Relaxed structures: Yb4Os7Ge6

One point defect at a time was put into Yb4Os7Ge6: Ge vacancy; B interstitial. The perfect cell has 34 atoms. Its lattice was held, and the atoms relaxed.

Yb4Os7Ge6 (Im-3m), relaxed in r2SCAN:
{"group": "Im-3m", "cell": {"a": 8.269}, "sites": [["Ge", "12e", 0, 0, 0.3096], ["Os", "2a", 0, 0, 0], ["Os", "12d", 0, 0.25, 0.5], ["Yb", "8c", 0.25, 0.25, 0.25]]}

Yb4Os7Ge6 (Im-3m), relaxed in PBEsol:
{"group": "Im-3m", "cell": {"a": 8.218}, "sites": [["Ge", "12e", 0, 0, 0.308], ["Os", "2a", 0, 0, 0], ["Os", "12d", 0, 0.25, 0.5], ["Yb", "8c", 0.25, 0.25, 0.25]]}

A neutral Ge vacancy in Yb4Os7Ge6 (Im-3m), 34-atom cell, relaxed in r2SCAN:
{"group": "P4mm", "cell": {"a": 8.269, "c": 8.269}, "sites": [["Ge", "1a", 0, 0, 0.2976], ["Ge", "1b", 0.5, 0.5, 0.188], ["Ge", "1b", 0.5, 0.5, 0.8042], ["Ge", "4e", 0, 0.3104, 0.0013], ["Ge", "4f", 0.1857, 0.5, 0.5019], ["Os", "1a", 0, 0, 0.01], ["Os", "1b", 0.5, 0.5, 0.4966], ["Os", "2c", 0, 0.5, 0.2522], ["Os", "2c", 0, 0.5, 0.7509], ["Os", "4e", 0, 0.2309, 0.5006], ["Os", "4f", 0.2518, 0.5, 0.9965], ["Yb", "4d", 0.2456, 0.2456, 0.7514], ["Yb", "4d", 0.2526, 0.2526, 0.2497]]}

A neutral Ge vacancy in Yb4Os7Ge6 (Im-3m), 34-atom cell, relaxed in PBEsol:
{"group": "P4mm", "cell": {"a": 8.218, "c": 8.218}, "sites": [["Ge", "1a", 0, 0, 0.2978], ["Ge", "1b", 0.5, 0.5, 0.1885], ["Ge", "1b", 0.5, 0.5, 0.8014], ["Ge", "4e", 0, 0.3085, 0.0023], ["Ge", "4f", 0.1883, 0.5, 0.5029], ["Os", "1a", 0, 0, 0.0067], ["Os", "1b", 0.5, 0.5, 0.4952], ["Os", "2c", 0, 0.5, 0.2528], ["Os", "2c", 0, 0.5, 0.752], ["Os", "4e", 0, 0.2343, 0.5001], ["Os", "4f", 0.2517, 0.5, 0.9957], ["Yb", "4d", 0.2436, 0.2436, 0.7509], ["Yb", "4d", 0.2529, 0.2529, 0.2504]]}

A neutral B interstitial in Yb4Os7Ge6 (Im-3m), 34-atom cell, relaxed in r2SCAN:
{"group": "Amm2", "cell": {"a": 8.269, "b": 11.694, "c": 11.694}, "sites": [["B", "2b", 0.5, 0, 0.7162], ["Ge", "4c", 0.1917, 0, 0.5053], ["Ge", "4c", 0.3078, 0, 0.9976], ["Ge", "4d", 0, 0.1511, 0.1539], ["Ge", "4d", 0, 0.1632, 0.8468], ["Ge", "4e", 0.5, 0.1541, 0.3487], ["Ge", "4e", 0.5, 0.1705, 0.6536], ["Os", "2a", 0, 0, 0.9948], ["Os", "2b", 0.5, 0, 0.5261], ["Os", "4d", 0, 0.1226, 0.3797], ["Os", "4d", 0, 0.1324, 0.6218], ["Os", "4e", 0.5, 0.116, 0.1265], ["Os", "4e", 0.5, 0.1164, 0.861], ["Os", "8f", 0.2475, 0.2439, 0.2512], ["Yb", "4c", 0.2148, 0, 0.7545], ["Yb", "4c", 0.2472, 0, 0.2539], ["Yb", "8f", 0.2524, 0.2457, 0.9994]]}

A neutral B interstitial in Yb4Os7Ge6 (Im-3m), 34-atom cell, relaxed in PBEsol:
{"group": "Amm2", "cell": {"a": 8.218, "b": 11.622, "c": 11.622}, "sites": [["B", "2b", 0.5, 0, 0.7169], ["Ge", "4c", 0.1931, 0, 0.5049], ["Ge", "4c", 0.3065, 0, 0.9975], ["Ge", "4d", 0, 0.15, 0.1533], ["Ge", "4d", 0, 0.1622, 0.8477], ["Ge", "4e", 0.5, 0.1525, 0.3501], ["Ge", "4e", 0.5, 0.1705, 0.6522], ["Os", "2a", 0, 0, 0.9947], ["Os", "2b", 0.5, 0, 0.5245], ["Os", "4d", 0, 0.1226, 0.3795], ["Os", "4d", 0, 0.1326, 0.6219], ["Os", "4e", 0.5, 0.1158, 0.127], ["Os", "4e", 0.5, 0.1172, 0.8617], ["Os", "8f", 0.2476, 0.2442, 0.2512], ["Yb", "4c", 0.2155, 0, 0.7541], ["Yb", "4c", 0.2472, 0, 0.254], ["Yb", "8f", 0.2521, 0.2454, 0.9994]]}
